Relaxed structures: NaAgB2Se4

Hydrostatic pressure was applied to NaAgB2Se4. The atoms and the lattice relaxed at each pressure.

NaAgB2Se4 (I422), at 2 GPa, relaxed in PBEsol (VASP):
{"group": "I422", "cell": {"a": 7.097, "c": 5.545}, "sites": [["Ag", "2a", 0, 0, 0], ["B", "4c", 0, 0.5, 0], ["Na", "2b", 0, 0, 0.5], ["Se", "8j", 0.1533, 0.3467, 0.25]]}

NaAgB2Se4 (I422), at 4 GPa, relaxed in PBEsol (VASP):
{"group": "I422", "cell": {"a": 7.008, "c": 5.511}, "sites": [["Ag", "2a", 0, 0, 0], ["B", "4c", 0, 0.5, 0], ["Na", "2b", 0, 0, 0.5], ["Se", "8j", 0.1551, 0.3449, 0.25]]}

NaAgB2Se4 (I422), at 8 GPa, relaxed in PBEsol (VASP):
{"group": "I422", "cell": {"a": 6.868, "c": 5.453}, "sites": [["Ag", "2a", 0, 0, 0], ["B", "4c", 0, 0.5, 0], ["Na", "2b", 0, 0, 0.5], ["Se", "8j", 0.158, 0.342, 0.25]]}
